Sc6Bi4SeS (C2/m)

Sc6Bi4SeS was derived from Sc3As2Se (Immm) by replacing As by Bi, then replacing 50% of the Se by S in an ordered pattern.

Structure relaxed by r2SCAN in our DFT code. Relaxed separately: the hybrid HSE06 (our DFT code) and PBEsol (our DFT code).

Computing times, on virtual CPUs of a shared AMD EPYC server
Method | k-points | One run
r2SCAN (our DFT code) | 5×5×5 | 91 s on 1 CPU
PBEsol (our DFT code) | 5×5×5 | 64 s on 1 CPU
SCAN (VASP) | 5×5×5 | not given
HSE06 (our DFT code) | 5×5×5 | 1.9 min on 8 CPUs
One run is the wall time to compute the 12-atom cell from scratch, at fixed geometry with those k-points, plus any analysis of its bands, orbitals and charges, which differs between methods.

The formation energy's elemental references include the S8 molecule. HSE06 tends to make a metal's bands too wide and its moments too large, so a GGA is often nearer to measurement. The density of states is a broadened average over interpolated bands, and can be 20% or more from the value at the Fermi level itself.

The crystal is monoclinic (C2/m). Its primitive cell in fractional coordinates:
a, b, c = 7.119, 7.11, 7.13 Å; α, β, γ = 79.87°, 119.95°, 110.63°
Sc 0.0104 0.9961 0
Sc 0.4896 0.5039 0
Sc 0.1549 0.5062 0.2957
Sc 0.6408 0.9938 0.2957
Sc 0.3451 0.9938 0.7043
Sc 0.8592 0.5062 0.7043
Bi 0.5793 0.75 0.6586
Bi 0.0753 0.25 0.6506
Bi 0.9207 0.75 0.3414
Bi 0.4247 0.25 0.3494
S 0.25 0.75 0
Se 0.75 0.25 0

Property | Method and value
Formation energy (eV/atom) | r2SCAN gives −1.170, HSE06 gives −1.146, PBEsol gives −1.049
Volume per atom (Å³) | r2SCAN gives 24.39, HSE06 gives 24.16, PBEsol gives 23.50
Bulk modulus (GPa) | PBEsol gives 73
Density of states within 0.4 eV of E_F (states/eV per atom) | r2SCAN gives 0.44, HSE06 gives 0.35, PBEsol gives 0.46
Shear modulus (GPa) | PBEsol gives 38
Debye temperature from elasticity (K) | PBEsol gives 268

It has no band gap in r2SCAN, and the states at the Fermi level are mainly Sc d. It has none in HSE06 either.

At 0 K, r2SCAN finds no imaginary vibration at the zone centre.